Tetragonal SrCaHfRuO6 from first principles

This crystal was derived from Sr2HfRuO6 (I4/m; itself made from SrRuO3 by substitution) by replacing 50% of the Sr by Ca in an ordered pattern.

How was it computed?
Structure relaxed by PBEsol in the program Quantum ESPRESSO. Also run on that structure: rSCAN (VASP). Relaxed separately: the machine-learned potential MACE-MPA-0.

Computing times, on virtual CPUs of a shared server
Method | k-points | One run
PBEsol (Quantum ESPRESSO) | 8×8×8 | 2.2 min on 16 CPUs
rSCAN (VASP) | 8×8×8 | not given
MACE-MPA-0 | n/a | under 1 s on 1 CPU
One run is the wall time to compute the 10-atom cell from scratch, at fixed geometry with those k-points, plus any analysis of its bands, orbitals and charges, which differs between methods.

A machine-learned potential finds that this structure, once disturbed, distorts and gains at least 10 meV per atom. The density of states is a broadened average over interpolated bands, and can be 20% or more from the value at the Fermi level itself. PBEsol often misses the gap of magnetic compounds like this one. The spins were started parallel, and another order may lie lower.

Where are the atoms?
data_SrCaHfRuO6
_symmetry_space_group_name_H-M 'I-4'
_symmetry_Int_Tables_number 82
_cell_length_a 5.544
_cell_length_b 5.544
_cell_length_c 8.023
_cell_angle_alpha 90
_cell_angle_beta 90
_cell_angle_gamma 90
loop_
_atom_site_label
_atom_site_fract_x
_atom_site_fract_y
_atom_site_fract_z
O1 0.1873 0.6973 0.0083
O2 0 0 0.2458
Ca1 0 0.5 0.25
Sr1 0.5 0 0.25
Ru1 0 0 0
Hf1 0 0 0.5

What is known of its stability?
At 0 K, MACE-MPA-0 finds it unstable, with imaginary vibration at the zone centre (down to 90i cm⁻¹).

What does the calculation predict?
Property | Method and value
Formation energy (eV/atom) | PBEsol gives −2.661, MACE-MPA-0 gives −2.719
Spin moment per atom (μB) | PBEsol gives 0.20, rSCAN gives 0.20
Volume per atom (Å³) | PBEsol gives 12.33, MACE-MPA-0 gives 12.88
Density of states within 0.4 eV of E_F (states/eV per atom) | PBEsol gives 0.30, rSCAN gives 0.25

It has no band gap in PBEsol, and the states at the Fermi level are mainly Ru d and O p.